Relaxed structures: HfSeTe

Biaxial strain was applied to a sheet of HfSeTe in its plane. Positive strain is tensile. Only the atoms relaxed in the strained cells.

A sheet of HfSeTe, +6% biaxial strain in its plane, relaxed in PBEsol (GPAW):
3
Lattice="-4.0207 0 0 2.0104 -3.4821 0 0 0 16.3786" pbc="T T F"
Te 0 0 6.622
Hf -2.01 -1.161 8.381
Se 0 -2.321 9.746
